Sr2MnP2O8 (C2/m)

The starting structure is that of Sr2CuP2O8 (C2/m), with Cu replaced by Mn.

Method
VASP relaxed the atoms and the lattice in PBE+U, with PBE PAW potentials (O, P, Mn_pv, Sr_sv), a 520 eV cutoff, Gaussian smearing of 0.05 eV, U = 3.9 eV on Mn d and 4×3×3 k-points along the computed cell's own vectors. r2SCAN was run once at that geometry, with no U, from the same starting spins. The spins are collinear and spin–orbit coupling is left out, so no moment has an orbital part. An atom's moment is the part within a sphere round it, so the atoms' moments needn't add up to the cell's. In a test, such moments on V to Ni lay typically 0.2 to 0.4 μB from measured ordered moments. In a test, a search of spin orders like the one below ended with antiparallel spins for three in four known antiferromagnets, and with parallel ones for seven in eight ferromagnets.

Computing times, on virtual CPUs of a shared Intel Xeon server
Method | k-points | Work | Runs | Total CPU time
PBE+U (VASP) | 4×3×3 | 1 cell of 26 atoms, relaxed | 7 | 5 h
r2SCAN (VASP) | 4×3×3 | 1 cell of 26 atoms, fixed geometry | 1 | 70 min
A total includes any relaxation, mostly from another method's geometry, and further runs for band edges, spin states, other properties or references, whose cells and meshes can differ.

The PBE+U formation energy is against the pure elements, each relaxed by the same method but with no U on Mn. It includes the fitted corrections of Wang et al. (2021) that the Materials Project uses: −0.687 eV for each O and −1.668 eV for each Mn. In a test on known compounds, such values lay typically 0.05 eV per atom from measured enthalpies, and over 0.18 in one case of ten. It doesn't show whether the crystal is stable against other compounds.

Results
Property | Method and value
Net spin moment of the 26-atom cell | PBE+U gives 0.00 μB, r2SCAN gives 0.00 μB
Formation energy | PBE+U gives −3.062 eV/atom
Volume | PBE+U gives 15.20 Å³ per atom

In PBE+U the state given has antiparallel spins that cancel, and a gap at the computed k-points. Its spins started with sizes of 5 μB on Mn. The cell was doubled to hold this order. The crystal was first relaxed from a start with parallel spins, and two other patterns of signs were then tried at that geometry. The lower lay 3 meV per atom of Mn below the first state, so it was relaxed in its turn and is the one given. The first had parallel spins, with a net moment of 10.00 μB for this cell. So small a difference leaves the true order open. The relaxation kept the symmetry of the atoms and their starting spins. Any distortions of under 0.02 Å were then averaged out.

Structure
The crystal is monoclinic (C2/m). Its 26-atom cell in POSCAR format:
Sr2MnP2O8
1.0
-5.8838 2.6436 -0.0375
-4.0228 -2.6436 -6.377
-1.861 -5.2872 6.3395
O P Mn Sr
16 4 2 4
Direct
0.1958 0.528 0.0958
0.5423 0.7339 0.1661
0.8042 0.472 0.9042
0.4577 0.2661 0.8339
0.9734 0.5728 0.7003
0.3377 0.56 0.3889
0.6623 0.44 0.6111
0.0266 0.4272 0.2997
0.6958 0.028 0.5958
0.0423 0.2339 0.6661
0.3042 0.972 0.4042
0.9577 0.7661 0.3339
0.4734 0.0728 0.2003
0.8377 0.06 0.8889
0.1623 0.94 0.1111
0.5266 0.9272 0.7997
0.8659 0.4312 0.7173
0.1341 0.5688 0.2827
0.3659 0.9312 0.2173
0.6341 0.0688 0.7827
0.5 0.5 0
0 0 0.5
0.851 0.8063 0.0223
0.149 0.1937 0.9777
0.351 0.3063 0.5223
0.649 0.6937 0.4777

Spin moments in μB, in the same order of atoms:
PBE+U: 0.02 0.02 0.02 0.02 0.00 0.00 0.00 0.00 −0.02 −0.02 −0.02 −0.02 0.00 0.00 0.00 0.00 0.00 0.00 0.00 0.00 4.62 −4.62 0.00 0.00 0.00 0.00
r2SCAN: 0.03 0.03 0.03 0.03 0.00 0.00 0.00 0.00 −0.03 −0.03 −0.03 −0.03 0.00 0.00 0.00 0.00 0.00 0.00 0.00 0.00 4.54 −4.54 0.00 0.00 0.00 0.00